Relaxed structures: NaAuO2

Films of NaAuO2 with (100) faces were cut to different thicknesses. Each has the bulk's composition, and bare surfaces. The in-plane lattice was held at the bulk's, and all atoms relaxed.

NaAuO2 (Cmcm), relaxed in HSE06:
{"group": "Cmcm", "cell": {"a": 3.696, "b": 11.253, "c": 5.865}, "sites": [["Au", "4c", 0, 0.4972, 0.25], ["Na", "4c", 0, 0.2157, 0.25], ["O", "8f", 0, 0.3805, 0.5059]]}

NaAuO2 (Cmcm), relaxed in r2SCAN+D4:
{"group": "Cmcm", "cell": {"a": 3.495, "b": 11.209, "c": 5.875}, "sites": [["Au", "4c", 0, 0.4965, 0.75], ["Na", "4c", 0, 0.2169, 0.75], ["O", "8f", 0, 0.3782, 0.0071]]}

The (100) surface of NaAuO2 (Cmcm), 3.6 Å film, relaxed in HSE06:
16
Lattice="11.2521 0 0 0 5.8658 0 0 0 14.8058" pbc="T T F"
O 1.329 0.004 6.714
Au 11.249 1.466 6.685
O 1.329 2.929 6.714
O 9.923 2.937 6.714
Au 0.003 4.399 6.685
O 9.923 5.862 6.714
Na 8.225 1.466 6.791
Na 3.027 4.399 6.791
Na 2.599 1.466 8.015
Na 8.653 4.399 8.015
O 6.955 0.004 8.092
Au 5.623 1.466 8.12
O 4.297 2.937 8.092
O 6.955 2.929 8.092
Au 5.629 4.399 8.12
O 4.297 5.862 8.092

The (100) surface of NaAuO2 (Cmcm), 3.6 Å film, relaxed in PBEsol:
16
Lattice="11.213 0 0 0 5.8825 0 0 0 14.8058" pbc="T T F"
O 1.339 0.004 6.723
Na 8.177 1.471 6.735
Au 11.209 1.471 6.699
O 1.339 2.937 6.723
O 9.874 2.946 6.723
Au 0.004 4.412 6.699
Na 3.036 4.412 6.735
O 9.874 5.878 6.723
O 6.946 0.004 8.082
Na 2.57 1.471 8.071
Au 5.603 1.471 8.106
O 4.267 2.946 8.082
O 6.946 2.937 8.082
Au 5.61 4.412 8.106
Na 8.643 4.412 8.071
O 4.267 5.878 8.082

The (100) surface of NaAuO2 (Cmcm), 3.6 Å film, relaxed in r2SCAN:
16
Lattice="11.2382 0 0 0 5.8852 0 0 0 14.8058" pbc="T T F"
O 1.346 0.005 6.731
Au 11.233 1.471 6.705
O 1.346 2.937 6.731
O 9.893 2.948 6.731
Au 0.005 4.414 6.705
O 9.893 5.88 6.731
Na 8.204 1.471 6.76
Na 3.034 4.414 6.76
Na 2.585 1.471 8.045
Na 8.653 4.414 8.045
O 6.965 0.005 8.074
Au 5.614 1.471 8.101
O 4.274 2.948 8.074
O 6.965 2.937 8.074
Au 5.624 4.414 8.101
O 4.274 5.88 8.074

The (100) surface of NaAuO2 (Cmcm), 3.6 Å film, relaxed in r2SCAN+D4:
16
Lattice="11.2084 0 0 0 5.8757 0 0 0 14.8058" pbc="T T F"
O 1.347 0.006 6.727
Au 11.203 1.469 6.701
O 1.347 2.932 6.727
O 9.862 2.944 6.727
Au 0.005 4.407 6.701
O 9.862 5.87 6.727
Na 8.176 1.469 6.75
Na 3.032 4.407 6.75
O 6.951 0.006 8.078
Na 2.572 1.469 8.056
Au 5.599 1.469 8.105
O 4.257 2.944 8.078
O 6.951 2.932 8.078
Au 5.609 4.407 8.105
Na 8.637 4.407 8.056
O 4.257 5.87 8.078

The (100) surface of NaAuO2 (Cmcm), 5.4 Å film, relaxed in HSE06:
24
Lattice="11.2521 0 0 0 5.8658 0 0 0 16.6116" pbc="T T F"
O 9.912 0.001 6.5
Au 0.004 1.466 6.468
O 1.34 2.934 6.5
O 9.912 2.932 6.5
Au 11.248 4.399 6.468
O 1.34 5.865 6.5
Na 8.245 1.466 6.671
Na 3.007 4.399 6.671
O 6.967 0.046 8.306
Na 2.309 1.466 8.306
Au 5.584 1.466 8.306
O 6.967 2.887 8.306
O 4.285 2.979 8.306
Au 5.668 4.399 8.306
Na 8.943 4.399 8.306
O 4.285 5.819 8.306
Na 8.245 1.466 9.941
Na 3.007 4.399 9.941
O 9.912 0.001 10.111
Au 0.004 1.466 10.144
O 1.34 2.934 10.111
O 9.912 2.932 10.111
Au 11.248 4.399 10.144
O 1.34 5.865 10.111

The (100) surface of NaAuO2 (Cmcm), 5.4 Å film, relaxed in PBEsol:
24
Lattice="11.213 0 0 0 5.8825 0 0 0 16.6116" pbc="T T F"
O 1.35 0.002 6.525
Au 0.001 1.471 6.507
O 1.35 2.939 6.525
O 9.863 2.943 6.525
Au -0.001 4.412 6.507
O 9.863 5.881 6.525
Na 8.202 1.471 6.663
Na 3.011 4.412 6.663
O 6.959 0.048 8.306
Na 2.299 1.471 8.306
Au 5.562 1.471 8.306
O 6.959 2.893 8.306
O 4.254 2.989 8.306
Au 5.651 4.412 8.306
Na 8.914 4.412 8.306
O 4.254 5.835 8.306
Na 8.202 1.471 9.949
Na 3.011 4.412 9.949
O 1.35 0.002 10.087
Au 0.001 1.471 10.104
O 1.35 2.939 10.087
O 9.863 2.943 10.087
Au -0.001 4.412 10.104
O 9.863 5.881 10.087

The (100) surface of NaAuO2 (Cmcm), 5.4 Å film, relaxed in r2SCAN:
24
Lattice="11.2382 0 0 0 5.8852 0 0 0 16.6116" pbc="T T F"
Au -0.001 1.471 6.537
Au 0.001 4.414 6.537
O 1.358 0.004 6.558
O 1.358 2.939 6.558
O 9.88 2.947 6.558
O 9.88 5.881 6.558
Na 8.225 1.471 6.688
Na 3.014 4.414 6.688
O 6.977 0.049 8.306
Na 2.327 1.471 8.306
Au 5.575 1.471 8.306
O 6.977 2.894 8.306
O 4.261 2.991 8.306
Au 5.663 4.414 8.306
Na 8.912 4.414 8.306
O 4.261 5.836 8.306
Na 8.225 1.471 9.924
Na 3.014 4.414 9.924
O 1.358 0.004 10.054
Au -0.001 1.471 10.075
O 1.358 2.939 10.054
O 9.88 2.947 10.054
Au 0.001 4.414 10.075
O 9.88 5.881 10.054

The (100) surface of NaAuO2 (Cmcm), 5.4 Å film, relaxed in r2SCAN+D4:
24
Lattice="11.2084 0 0 0 5.8757 0 0 0 16.6116" pbc="T T F"
O 1.359 0.005 6.572
Au 11.207 1.469 6.552
O 1.359 2.933 6.572
O 9.85 2.943 6.572
Au 0.001 4.407 6.552
O 9.85 5.871 6.572
Na 8.198 1.469 6.688
Na 3.011 4.407 6.688
O 6.963 0.049 8.306
Na 2.328 1.469 8.306
Au 5.56 1.469 8.306
O 6.963 2.889 8.306
O 4.245 2.987 8.306
Au 5.649 4.407 8.306
Na 8.88 4.407 8.306
O 4.245 5.827 8.306
Na 8.198 1.469 9.924
Na 3.011 4.407 9.924
O 1.359 0.005 10.04
O 1.359 2.933 10.04
O 9.85 2.943 10.04
O 9.85 5.871 10.04
Au 11.207 1.469 10.059
Au 0.001 4.407 10.059

The (100) surface of NaAuO2 (Cmcm), 7.2 Å film, relaxed in HSE06:
32
Lattice="11.2521 0 0 0 5.8658 0 0 0 18.4174" pbc="T T F"
Au 0 1.466 6.52
Au 0 4.399 6.52
O 1.336 0.001 6.553
O 1.336 2.931 6.553
O 9.916 2.934 6.553
O 9.916 5.864 6.553
Na 8.229 1.466 6.687
Na 3.023 4.399 6.687
O 6.969 0.035 8.18
Na 2.41 1.466 8.195
Au 5.594 1.466 8.19
O 6.969 2.898 8.18
O 4.283 2.968 8.18
Au 5.658 4.399 8.19
Na 8.842 4.399 8.195
O 4.283 5.831 8.18
O 1.343 0.035 10.238
Na 8.036 1.466 10.222
Au 11.22 1.466 10.228
O 1.343 2.898 10.238
O 9.909 2.968 10.238
Au 0.032 4.399 10.228
Na 3.216 4.399 10.222
O 9.909 5.831 10.238
Na 2.603 1.466 11.73
Na 8.649 4.399 11.73
O 6.962 0.001 11.864
Au 5.626 1.466 11.897
O 4.29 2.934 11.864
O 6.962 2.931 11.864
Au 5.626 4.399 11.897
O 4.29 5.864 11.864

The (100) surface of NaAuO2 (Cmcm), 7.2 Å film, relaxed in PBEsol:
32
Lattice="11.213 0 0 0 5.8825 0 0 0 18.4174" pbc="T T F"
O 1.346 0.003 6.611
Au 11.212 1.471 6.593
O 1.346 2.939 6.611
O 9.867 2.944 6.611
Au 0.001 4.412 6.593
O 9.867 5.88 6.611
Na 8.18 1.471 6.686
Na 3.033 4.412 6.686
O 6.961 0.039 8.209
Au 5.57 1.471 8.23
O 6.961 2.902 8.209
O 4.252 2.981 8.209
Au 5.643 4.412 8.23
O 4.252 5.843 8.209
Na 2.395 1.471 8.25
Na 8.818 4.412 8.25
O 1.354 0.039 10.208
Na 8.002 1.471 10.167
Au 11.176 1.471 10.188
O 1.354 2.902 10.208
O 9.859 2.981 10.208
Au 0.037 4.412 10.188
Na 3.211 4.412 10.167
O 9.859 5.843 10.208
Na 2.574 1.471 11.731
Na 8.639 4.412 11.731
O 6.953 0.003 11.806
Au 5.605 1.471 11.824
O 4.26 2.944 11.806
O 6.953 2.939 11.806
Au 5.608 4.412 11.824
O 4.26 5.88 11.806

The (100) surface of NaAuO2 (Cmcm), 7.2 Å film, relaxed in r2SCAN:
32
Lattice="11.2382 0 0 0 5.8852 0 0 0 18.4174" pbc="T T F"
Au 11.236 1.471 6.633
Au 0.002 4.414 6.633
O 1.353 0.004 6.655
Na 8.204 1.471 6.732
O 1.353 2.938 6.655
O 9.885 2.947 6.655
Na 3.034 4.414 6.732
O 9.885 5.881 6.655
O 6.981 0.041 8.232
O 6.981 2.902 8.232
O 4.258 2.983 8.232
O 4.258 5.844 8.232
Na 2.418 1.471 8.26
Au 5.582 1.471 8.253
Au 5.657 4.414 8.253
Na 8.82 4.414 8.26
O 1.361 0.041 10.185
Na 8.037 1.471 10.158
Au 11.201 1.471 10.165
O 1.361 2.902 10.185
O 9.877 2.983 10.185
Au 0.037 4.414 10.165
Na 3.201 4.414 10.158
O 9.877 5.844 10.185
Na 2.585 1.471 11.686
Na 8.654 4.414 11.686
O 6.972 0.004 11.763
Au 5.617 1.471 11.785
O 4.266 2.947 11.763
O 6.972 2.938 11.763
Au 5.622 4.414 11.785
O 4.266 5.881 11.763

The (100) surface of NaAuO2 (Cmcm), 7.2 Å film, relaxed in r2SCAN+D4:
32
Lattice="11.2084 0 0 0 5.8757 0 0 0 18.4174" pbc="T T F"
O 1.354 0.004 6.678
Na 8.176 1.469 6.737
Au 11.206 1.469 6.658
O 1.354 2.933 6.678
O 9.854 2.942 6.678
Au 0.003 4.407 6.658
Na 3.032 4.407 6.737
O 9.854 5.871 6.678
O 6.966 0.042 8.242
O 6.966 2.896 8.242
O 4.242 2.98 8.242
O 4.242 5.834 8.242
Na 2.418 1.469 8.274
Au 5.566 1.469 8.264
Au 5.643 4.407 8.264
Na 8.791 4.407 8.274
Na 8.022 1.469 10.143
Na 3.187 4.407 10.143
O 1.362 0.042 10.175
Au 11.17 1.469 10.154
O 1.362 2.896 10.175
O 9.846 2.98 10.175
Au 0.038 4.407 10.154
O 9.846 5.834 10.175
O 6.959 0.004 11.739
Na 2.572 1.469 11.681
O 4.25 2.942 11.739
O 6.959 2.933 11.739
Na 8.636 4.407 11.681
O 4.25 5.871 11.739
Au 5.601 1.469 11.76
Au 5.607 4.407 11.76

The (100) surface of NaAuO2 (Cmcm), 9.0 Å film, relaxed in HSE06:
40
Lattice="11.2521 0 0 0 5.8658 0 0 0 20.2232" pbc="T T F"
O 1.337 0.001 6.485
Au 0.002 1.466 6.452
O 1.337 2.932 6.485
O 9.915 2.934 6.485
Au 11.25 4.399 6.452
O 9.915 5.865 6.485
Na 8.241 1.466 6.665
Na 3.012 4.399 6.665
O 6.967 0.04 8.203
Na 2.368 1.466 8.202
Au 5.589 1.466 8.206
O 6.967 2.893 8.203
O 4.285 2.973 8.203
Au 5.663 4.399 8.206
Na 8.884 4.399 8.202
O 4.285 5.826 8.203
O 1.349 0.03 10.112
Na 8.081 1.466 10.112
Au 11.225 1.466 10.112
O 1.349 2.903 10.112
O 9.903 2.963 10.112
Au 0.027 4.399 10.112
Na 3.171 4.399 10.112
O 9.903 5.836 10.112
O 6.967 0.04 12.02
Na 2.368 1.466 12.022
Au 5.589 1.466 12.017
O 6.967 2.893 12.02
O 4.285 2.973 12.02
Au 5.663 4.399 12.017
Na 8.884 4.399 12.022
O 4.285 5.826 12.02
Na 8.241 1.466 13.558
Na 3.012 4.399 13.558
O 1.337 0.001 13.738
O 1.337 2.932 13.738
O 9.915 2.934 13.738
O 9.915 5.865 13.738
Au 0.002 1.466 13.771
Au 11.25 4.399 13.771

The (100) surface of NaAuO2 (Cmcm), 9.0 Å film, relaxed in PBEsol:
40
Lattice="11.213 0 0 0 5.8825 0 0 0 20.2232" pbc="T T F"
Au -0.001 1.471 6.535
Au 0.001 4.412 6.535
O 1.348 0.003 6.553
O 1.348 2.939 6.553
O 9.865 2.944 6.553
O 9.865 5.88 6.553
Na 8.194 1.471 6.691
Na 3.019 4.412 6.691
O 6.959 0.043 8.255
Na 2.353 1.471 8.254
Au 5.566 1.471 8.267
O 6.959 2.898 8.255
O 4.254 2.984 8.255
Au 5.647 4.412 8.267
Na 8.86 4.412 8.254
O 4.254 5.84 8.255
O 1.361 0.035 10.112
Na 8.047 1.471 10.112
Au 11.179 1.471 10.112
O 1.361 2.906 10.112
O 9.852 2.977 10.112
Au 0.034 4.412 10.112
Na 3.166 4.412 10.112
O 9.852 5.847 10.112
O 6.959 0.043 11.968
Na 2.353 1.471 11.969
Au 5.566 1.471 11.956
O 6.959 2.898 11.968
O 4.254 2.984 11.968
Au 5.647 4.412 11.956
Na 8.86 4.412 11.969
O 4.254 5.84 11.968
Na 8.194 1.471 13.532
Na 3.019 4.412 13.532
O 1.348 0.003 13.67
Au -0.001 1.471 13.688
O 1.348 2.939 13.67
O 9.865 2.944 13.67
Au 0.001 4.412 13.688
O 9.865 5.88 13.67

The (100) surface of NaAuO2 (Cmcm), 9.0 Å film, relaxed in r2SCAN:
40
Lattice="11.2382 0 0 0 5.8852 0 0 0 20.2232" pbc="T T F"
O 1.355 0.005 6.614
Au 11.236 1.471 6.592
O 1.355 2.938 6.614
O 9.883 2.947 6.614
Au 0.002 4.414 6.592
O 9.883 5.881 6.614
Na 8.217 1.471 6.751
Na 3.021 4.414 6.751
O 6.979 0.044 8.293
Na 2.377 1.471 8.283
Au 5.578 1.471 8.306
O 6.979 2.898 8.293
O 4.259 2.987 8.293
Au 5.66 4.414 8.306
Na 8.861 4.414 8.283
O 4.259 5.841 8.293
O 1.369 0.038 10.112
Na 8.081 1.471 10.112
Au 11.204 1.471 10.112
O 1.369 2.905 10.112
O 9.869 2.98 10.112
Au 0.034 4.414 10.112
Na 3.157 4.414 10.112
O 9.869 5.848 10.112
O 6.979 0.044 11.93
Na 2.377 1.471 11.94
Au 5.578 1.471 11.917
O 6.979 2.898 11.93
O 4.259 2.987 11.93
Au 5.66 4.414 11.917
Na 8.861 4.414 11.94
O 4.259 5.841 11.93
Na 8.217 1.471 13.472
Na 3.021 4.414 13.472
O 1.355 0.005 13.609
Au 11.236 1.471 13.631
O 1.355 2.938 13.609
O 9.883 2.947 13.609
Au 0.002 4.414 13.631
O 9.883 5.881 13.609

The (100) surface of NaAuO2 (Cmcm), 9.0 Å film, relaxed in r2SCAN+D4:
40
Lattice="11.2084 0 0 0 5.8757 0 0 0 20.2232" pbc="T T F"
O 1.356 0.005 6.649
Au 11.206 1.469 6.629
O 1.356 2.933 6.649
O 9.852 2.943 6.649
Au 0.002 4.407 6.629
O 9.852 5.871 6.649
Na 8.189 1.469 6.771
Na 3.02 4.407 6.771
O 6.965 0.045 8.318
Na 2.378 1.469 8.305
Au 5.563 1.469 8.333
O 6.965 2.893 8.318
O 4.244 2.983 8.318
Au 5.646 4.407 8.333
Na 8.831 4.407 8.305
O 4.244 5.831 8.318
O 1.369 0.039 10.112
Na 8.066 1.469 10.112
Au 11.173 1.469 10.112
O 1.369 2.899 10.112
O 9.839 2.977 10.112
Au 0.036 4.407 10.112
Na 3.142 4.407 10.112
O 9.839 5.837 10.112
O 6.965 0.045 11.905
Na 2.378 1.469 11.919
Au 5.563 1.469 11.89
O 6.965 2.893 11.905
O 4.244 2.983 11.905
Au 5.646 4.407 11.89
Na 8.831 4.407 11.919
O 4.244 5.831 11.905
Na 8.189 1.469 13.452
Na 3.02 4.407 13.452
O 1.356 0.005 13.574
Au 11.206 1.469 13.594
O 1.356 2.933 13.574
O 9.852 2.943 13.574
Au 0.002 4.407 13.594
O 9.852 5.871 13.574
